Relaxed structures: Mg

Films of Mg were cut with (0001), (11-20) or (10-11) faces. Each has the bulk's composition, and bare surfaces. The in-plane lattice was held at the bulk's, and all atoms relaxed.

The (0001) surface of Mg (R-3m), 13.1 Å film, relaxed in PBE (VASP):
5
Lattice="3.1836 0 0 -1.5918 2.7571 0 0 0 23.4362" pbc="T T F"
Mg 1.592 0.919 6.491
Mg 0 0 9.105
Mg 1.592 0.919 11.718
Mg 0 1.838 14.331
Mg 1.592 0.919 16.945

The (11-20) surface of Mg (R-3m), 9.6 Å film, relaxed in PBE (VASP):
18
Lattice="8.0454 0 0 -1.2598 5.3684 0 0 0 20.96" pbc="T T F"
Mg 2.306 1.549 6.515
Mg -0.63 2.684 6.495
Mg 4.48 3.819 6.515
Mg 0 0 8.024
Mg 5.085 1.156 8.014
Mg 1.701 4.212 8.013
Mg 2.335 1.512 9.683
Mg -0.63 2.684 9.677
Mg 4.45 3.856 9.683
Mg 0 0 11.283
Mg 5.08 1.172 11.277
Mg 1.706 4.196 11.277
Mg 2.331 1.528 12.946
Mg -0.63 2.684 12.936
Mg 4.455 3.84 12.947
Mg 5.11 1.135 14.445
Mg 1.676 4.233 14.445
Mg 0 0 14.465

The (10-11) surface of Mg (R-3m), 11.0 Å film, relaxed in PBE (VASP):
12
Lattice="3.1836 0 0 -1.5918 7.8864 0 0 0 22.4305" pbc="T T F"
Mg 1.592 5.59 6.637
Mg 1.592 0.368 7.078
Mg 0 3.052 7.565
Mg 0 5.882 9.358
Mg 0 0.68 9.835
Mg 1.592 3.359 10.332
Mg 1.592 6.134 12.099
Mg 1.592 0.926 12.595
Mg 0 3.611 13.072
Mg 0 6.441 14.866
Mg 0 1.239 15.352
Mg 1.592 3.903 15.794
